Relaxed structures: FePd

One point defect at a time was put into FePd: Fe vacancy; Pd vacancy. The perfect cell has 36 atoms. Its lattice was held, and the atoms relaxed.

A neutral Fe vacancy in FePd (P63/mmc), 36-atom cell, spin-polarized, relaxed in PBEsol (VASP):
{"group": "P-3m1", "cell": {"a": 8.05, "c": 8.503}, "sites": [["Fe", "1b", 0, 0, 0.5], ["Fe", "2d", "1/3", "2/3", 0.0018], ["Fe", "2d", "1/3", "2/3", 0.5015], ["Fe", "6g", 0, 0.3407, 0], ["Fe", "6h", 0, 0.326, 0.5], ["Pd", "6i", 0.1101, 0.2202, 0.2426], ["Pd", "6i", 0.111, 0.5555, 0.2543], ["Pd", "6i", 0.2218, 0.4436, 0.7505]]}

A neutral Pd vacancy in FePd (P63/mmc), 36-atom cell, spin-polarized, relaxed in PBEsol (VASP):
{"group": "P-6m2", "cell": {"a": 8.05, "c": 8.503}, "sites": [["Fe", "6n", 0.2162, 0.1081, 0.2459], ["Fe", "6n", 0.2219, 0.4437, 0.2493], ["Fe", "6n", 0.5542, 0.1085, 0.2492], ["Pd", "1c", "1/3", "2/3", 0], ["Pd", "1e", "2/3", "1/3", 0], ["Pd", "3k", 0.111, 0.222, 0.5], ["Pd", "3k", 0.1112, 0.5556, 0.5], ["Pd", "3k", 0.4442, 0.2221, 0.5], ["Pd", "6l", 0.3279, 0.0001, 0]]}
